Relaxed structures: BPO4

The crystal structure of BPO4 at 15 GPa was changed from P3121 to P21, P3221 or I-4. The composition was held, and the atoms and the lattice relaxed at 15 GPa within each structure's symmetry.

BPO4 (P21), at 15 GPa, relaxed in PBEsol (GPAW):
{"group": "P2_1", "cell": {"a": 4.003, "b": 7.078, "c": 4.32, "beta": 117.35}, "sites": [["B", "2a", 0.4936, 0.931, 0.6815], ["O", "2a", 0.168, 0.4909, 0.0136], ["O", "2a", 0.2081, 0.0746, 0.6121], ["O", "2a", 0.3724, 0.7534, 0.7527], ["O", "2a", 0.426, 0.413, 0.6086], ["P", "2a", 0.1924, 0.5604, 0.6868]]}

BPO4 (P3221), at 15 GPa, relaxed in PBEsol (GPAW):
{"group": "P3_221", "cell": {"a": 4.262, "c": 9.714}, "sites": [["B", "3a", 0, 0.4505, "1/3"], ["O", "6c", 0.0851, 0.6932, 0.2166], ["O", "6c", 0.1017, 0.7087, 0.7094], ["P", "3b", 0, 0.4511, "5/6"]]}

BPO4 (I-4), at 15 GPa, relaxed in PBEsol (GPAW):
{"group": "I-4", "cell": {"a": 3.953, "c": 6.704}, "sites": [["B", "2a", 0, 0, 0], ["O", "8g", 0.1883, 0.2374, 0.1222], ["P", "2c", 0, 0.5, 0.25]]}
